Relaxed structures: TaSi5C6

Biaxial strain was applied to TaSi5C6 in the (11-20) plane. Positive strain is tensile. Indices refer to the conventional cell of the ordered crystal (P3m1). The atoms and the rest of the lattice relaxed, so that the only stress is the imposed one.

TaSi5C6 (P3m1), -0.8% biaxial strain in the (11-20) plane, relaxed in r2SCAN (VASP):
{"group": "Cm", "cell": {"a": 5.36, "b": 3.13, "c": 15.514, "beta": 90.0}, "sites": [["C", "2a", 0.0028, 0, 0.6162], ["C", "2a", 0.1674, 0.5, 0.7754], ["C", "2a", 0.1675, 0.5, 0.4551], ["C", "2a", 0.3325, 0, 0.2947], ["C", "2a", 0.3328, 0, 0.9746], ["C", "2a", 0.4974, 0.5, 0.1347], ["Si", "2a", 0.0018, 0, 0.4942], ["Si", "2a", 0.1668, 0.5, 0.3333], ["Si", "2a", 0.1686, 0.5, 0.6548], ["Si", "2a", 0.3317, 0, 0.1729], ["Si", "2a", 0.4984, 0.5, 0.0119], ["Ta", "2a", 0.3323, 0, 0.8361]]}

TaSi5C6 (P3m1), -0.8% biaxial strain in the (11-20) plane, relaxed in PBEsol (VASP):
{"group": "Cm", "cell": {"a": 5.357, "b": 3.129, "c": 15.504, "beta": 90.0}, "sites": [["C", "2a", 0.003, 0, 0.6164], ["C", "2a", 0.1669, 0.5, 0.776], ["C", "2a", 0.1676, 0.5, 0.4552], ["C", "2a", 0.3325, 0, 0.2946], ["C", "2a", 0.3331, 0, 0.9742], ["C", "2a", 0.4973, 0.5, 0.1344], ["Si", "2a", 0.0019, 0, 0.4943], ["Si", "2a", 0.1669, 0.5, 0.3332], ["Si", "2a", 0.1686, 0.5, 0.655], ["Si", "2a", 0.3318, 0, 0.1726], ["Si", "2a", 0.4985, 0.5, 0.0115], ["Ta", "2a", 0.3318, 0, 0.8363]]}

TaSi5C6 (P3m1), -1.6% biaxial strain in the (11-20) plane, relaxed in r2SCAN (VASP):
{"group": "Cm", "cell": {"a": 5.317, "b": 3.141, "c": 15.389, "beta": 90.0}, "sites": [["C", "2a", 0.006, 0, 0.6162], ["C", "2a", 0.1684, 0.5, 0.7755], ["C", "2a", 0.1686, 0.5, 0.4552], ["C", "2a", 0.3316, 0, 0.2948], ["C", "2a", 0.3321, 0, 0.9749], ["C", "2a", 0.4943, 0.5, 0.1347], ["Si", "2a", 0.0038, 0, 0.4941], ["Si", "2a", 0.1668, 0.5, 0.3332], ["Si", "2a", 0.1708, 0.5, 0.6547], ["Si", "2a", 0.3297, 0, 0.1727], ["Si", "2a", 0.4964, 0.5, 0.0118], ["Ta", "2a", 0.3314, 0, 0.8362]]}

TaSi5C6 (P3m1), -1.6% biaxial strain in the (11-20) plane, relaxed in PBEsol (VASP):
{"group": "Cm", "cell": {"a": 5.314, "b": 3.142, "c": 15.379, "beta": 90.0}, "sites": [["C", "2a", 0.0064, 0, 0.6165], ["C", "2a", 0.1672, 0.5, 0.7761], ["C", "2a", 0.1686, 0.5, 0.4553], ["C", "2a", 0.3316, 0, 0.2947], ["C", "2a", 0.3328, 0, 0.9745], ["C", "2a", 0.4942, 0.5, 0.1345], ["Si", "2a", 0.0042, 0, 0.4941], ["Si", "2a", 0.1671, 0.5, 0.3331], ["Si", "2a", 0.1709, 0.5, 0.6548], ["Si", "2a", 0.3299, 0, 0.1724], ["Si", "2a", 0.4967, 0.5, 0.0114], ["Ta", "2a", 0.3303, 0, 0.8364]]}

TaSi5C6 (P3m1), -2.4% biaxial strain in the (11-20) plane, relaxed in r2SCAN (VASP):
{"group": "Cm", "cell": {"a": 5.273, "b": 3.153, "c": 15.264, "beta": 90.0}, "sites": [["C", "2a", 0.0095, 0, 0.6163], ["C", "2a", 0.1684, 0.5, 0.7756], ["C", "2a", 0.1697, 0.5, 0.4552], ["C", "2a", 0.3307, 0, 0.2948], ["C", "2a", 0.3318, 0, 0.9752], ["C", "2a", 0.4912, 0.5, 0.1348], ["Si", "2a", 0.0062, 0, 0.4939], ["Si", "2a", 0.1671, 0.5, 0.333], ["Si", "2a", 0.1732, 0.5, 0.6545], ["Si", "2a", 0.3278, 0, 0.1725], ["Si", "2a", 0.4947, 0.5, 0.0116], ["Ta", "2a", 0.3297, 0, 0.8363]]}

TaSi5C6 (P3m1), -2.4% biaxial strain in the (11-20) plane, relaxed in PBEsol (VASP):
{"group": "Cm", "cell": {"a": 5.271, "b": 3.155, "c": 15.254, "beta": 90.0}, "sites": [["C", "2a", 0.0102, 0, 0.6166], ["C", "2a", 0.1666, 0.5, 0.7762], ["C", "2a", 0.1699, 0.5, 0.4554], ["C", "2a", 0.3307, 0, 0.2948], ["C", "2a", 0.3329, 0, 0.9748], ["C", "2a", 0.491, 0.5, 0.1346], ["Si", "2a", 0.0067, 0, 0.494], ["Si", "2a", 0.1675, 0.5, 0.3329], ["Si", "2a", 0.1734, 0.5, 0.6547], ["Si", "2a", 0.3281, 0, 0.1722], ["Si", "2a", 0.4952, 0.5, 0.0112], ["Ta", "2a", 0.3279, 0, 0.8365]]}

TaSi5C6 (P3m1), -2.4% biaxial strain in the (11-20) plane, other dimensions held, relaxed in r2SCAN (VASP):
{"group": "Cm", "cell": {"a": 5.273, "b": 3.119, "c": 15.264, "beta": 90.0}, "sites": [["C", "2a", 0.0065, 0, 0.6161], ["C", "2a", 0.1674, 0.5, 0.7752], ["C", "2a", 0.1688, 0.5, 0.4551], ["C", "2a", 0.3315, 0, 0.2948], ["C", "2a", 0.3327, 0, 0.9753], ["C", "2a", 0.4941, 0.5, 0.1348], ["Si", "2a", 0.0043, 0, 0.4939], ["Si", "2a", 0.167, 0.5, 0.3331], ["Si", "2a", 0.171, 0.5, 0.6544], ["Si", "2a", 0.3297, 0, 0.1727], ["Si", "2a", 0.4966, 0.5, 0.0119], ["Ta", "2a", 0.3304, 0, 0.8365]]}

TaSi5C6 (P3m1), -2.4% biaxial strain in the (11-20) plane, other dimensions held, relaxed in PBEsol (VASP):
{"group": "Cm", "cell": {"a": 5.271, "b": 3.118, "c": 15.254, "beta": 90.0}, "sites": [["C", "2a", 0.0069, 0, 0.6164], ["C", "2a", 0.1665, 0.5, 0.7757], ["C", "2a", 0.1688, 0.5, 0.4552], ["C", "2a", 0.3315, 0, 0.2947], ["C", "2a", 0.3331, 0, 0.9749], ["C", "2a", 0.494, 0.5, 0.1347], ["Si", "2a", 0.0046, 0, 0.494], ["Si", "2a", 0.1673, 0.5, 0.333], ["Si", "2a", 0.1712, 0.5, 0.6545], ["Si", "2a", 0.3299, 0, 0.1724], ["Si", "2a", 0.4968, 0.5, 0.0115], ["Ta", "2a", 0.3296, 0, 0.8367]]}
